Computed properties of CaAl2SnO6 (R32)

CaAl2SnO6 was built from SrAl2ZrO6 (R32; itself made from LaAlO3 by substitution) by replacing Zr by Sn, then replacing Sr by Ca.

Method
The geometry is from r2SCAN (VASP, 520 eV cutoff) under symmetry constraints. Values from PBEsol (GPAW) and the machine-learned potential SevenNet-0 follow a separate relaxation.

Computing times, on virtual CPUs of a shared server
Method | k-points | One run
r2SCAN (VASP) | 7×7×7 | not given
r2SCAN (GPAW) | 7×7×7 | 5 min on 8 CPUs
PBEsol (GPAW) | 7×7×7 | 3.8 min on 2 CPUs
SevenNet-0 | n/a | 1.4 s on 1 CPU
One run is the wall time to compute the 10-atom cell from scratch, at fixed geometry with those k-points, plus any analysis of its bands, orbitals and charges, which differs between methods.

A machine-learned potential finds that this structure, once disturbed, distorts and gains at least 56 meV per atom.

Structure
Trigonal, R32 (No. 155, hexagonal axes), with a = 5.202 Å, c = 12.783 Å
O 9d (0, 0.4290, 0), 9e (0, 0.6113, 1/2)
Al 6c (0, 0, 0.2555)
Ca 3a (0, 0, 0)
Sn 3b (0, 0, 1/2)

Ca has 3 O at 2.23 Å; Al has 6 O at 1.84 to 1.97 Å; Sn has 3 O at 2.02 Å.

Properties
Property | Method and value
Band gap (eV) | r2SCAN gives 1.66, PBEsol gives 1.16
Formation energy (eV/atom) | r2SCAN gives −2.785, PBEsol gives −2.564, SevenNet-0 gives −2.516
Volume per atom (Å³) | r2SCAN gives 9.98, PBEsol gives 10.06, SevenNet-0 gives 10.26
Harmonic-mean electron mass (m_e) | r2SCAN gives 0.347, PBEsol gives 0.292

In r2SCAN the gap is indirect; the valence edge is mainly O p; the conduction edge is mainly O p and Sn s.

Stability
At 0 K, SevenNet-0 finds it unstable, with imaginary vibration at the zone centre (down to 201i cm⁻¹).